Relaxed structures: Li2GeF6

In Li2GeF6, every Ge atom was replaced by Si, Sn or Pb. Each began in the structure of Li2GeF6, and the atoms and the lattice relaxed within its symmetry.

Li2GeF6 (P321), relaxed in r2SCAN:
{"group": "P321", "cell": {"a": 8.37, "c": 4.568}, "sites": [["F", "6g", 0.0968, 0.2053, 0.7216], ["F", "6g", 0.1288, 0.5788, 0.7673], ["F", "6g", 0.2235, 0.4611, 0.2129], ["Ge", "1b", 0, 0, 0.5], ["Ge", "2d", "1/3", "2/3", 0.9905], ["Li", "3e", 0, 0.7014, 0], ["Li", "3f", 0, 0.3666, 0.5]]}

Li2GeF6 (P321), relaxed in PBEsol:
{"group": "P321", "cell": {"a": 8.427, "c": 4.622}, "sites": [["F", "6g", 0.0963, 0.2052, 0.7203], ["F", "6g", 0.1289, 0.5793, 0.7667], ["F", "6g", 0.2239, 0.4612, 0.2096], ["Ge", "1b", 0, 0, 0.5], ["Ge", "2d", "1/3", "2/3", 0.9885], ["Li", "3e", 0, 0.7024, 0], ["Li", "3f", 0, 0.3673, 0.5]]}

Li2SiF6 (P321), relaxed in r2SCAN:
{"group": "P321", "cell": {"a": 8.165, "c": 4.506}, "sites": [["F", "6g", 0.0943, 0.1969, 0.7131], ["F", "6g", 0.1372, 0.5823, 0.7739], ["F", "6g", 0.2261, 0.4697, 0.2026], ["Li", "3e", 0, 0.7028, 0], ["Li", "3f", 0, 0.3682, 0.5], ["Si", "1b", 0, 0, 0.5], ["Si", "2d", "1/3", "2/3", 0.9885]]}

Li2SiF6 (P321), relaxed in PBEsol:
{"group": "P321", "cell": {"a": 8.217, "c": 4.559}, "sites": [["F", "6g", 0.0939, 0.1966, 0.7116], ["F", "6g", 0.1375, 0.5826, 0.7731], ["F", "6g", 0.2265, 0.4701, 0.1989], ["Li", "3e", 0, 0.7039, 0], ["Li", "3f", 0, 0.369, 0.5], ["Si", "1b", 0, 0, 0.5], ["Si", "2d", "1/3", "2/3", 0.9863]]}

Li2SnF6 (P321), relaxed in r2SCAN:
{"group": "P321", "cell": {"a": 8.711, "c": 4.635}, "sites": [["F", "6g", 0.1015, 0.2176, 0.735], ["F", "6g", 0.1158, 0.5724, 0.76], ["F", "6g", 0.2191, 0.448, 0.2295], ["Li", "3e", 0, 0.7011, 0], ["Li", "3f", 0, 0.3662, 0.5], ["Sn", "1b", 0, 0, 0.5], ["Sn", "2d", "1/3", "2/3", 0.9954]]}

Li2SnF6 (P321), relaxed in PBEsol:
{"group": "P321", "cell": {"a": 8.764, "c": 4.685}, "sites": [["F", "6g", 0.1009, 0.2172, 0.7334], ["F", "6g", 0.1162, 0.5728, 0.7592], ["F", "6g", 0.2198, 0.4484, 0.2257], ["Li", "3e", 0, 0.7022, 0], ["Li", "3f", 0, 0.3671, 0.5], ["Sn", "1b", 0, 0, 0.5], ["Sn", "2d", "1/3", "2/3", 0.9931]]}

Li2PbF6 (P321), relaxed in PBEsol:
{"group": "P321", "cell": {"a": 8.949, "c": 4.702}, "sites": [["F", "6g", 0.1035, 0.2254, 0.7398], ["F", "6g", 0.1078, 0.5694, 0.755], ["F", "6g", 0.2169, 0.4401, 0.2337], ["Li", "3e", 0, 0.6996, 0], ["Li", "3f", 0, 0.3641, 0.5], ["Pb", "1b", 0, 0, 0.5], ["Pb", "2d", "1/3", "2/3", 0.9948]]}

Li2SiF6 (P321), held on the lattice of Li2GeF6, relaxed in r2SCAN:
{"group": "P321", "cell": {"a": 8.37, "c": 4.569}, "sites": [["F", "6g", 0.0932, 0.193, 0.7107], ["F", "6g", 0.1408, 0.5821, 0.7721], ["F", "6g", 0.2296, 0.4735, 0.1947], ["Li", "3e", 0, 0.7036, 0], ["Li", "3f", 0, 0.3692, 0.5], ["Si", "1b", 0, 0, 0.5], ["Si", "2d", "1/3", "2/3", 0.9837]]}

Li2SiF6 (P321), held on the lattice of Li2GeF6, relaxed in PBEsol:
{"group": "P321", "cell": {"a": 8.427, "c": 4.622}, "sites": [["F", "6g", 0.0928, 0.1925, 0.7092], ["F", "6g", 0.1411, 0.5813, 0.7688], ["F", "6g", 0.2311, 0.4739, 0.1885], ["Li", "3e", 0, 0.7046, 0], ["Li", "3f", 0, 0.3696, 0.5], ["Si", "1b", 0, 0, 0.5], ["Si", "2d", "1/3", "2/3", 0.979]]}
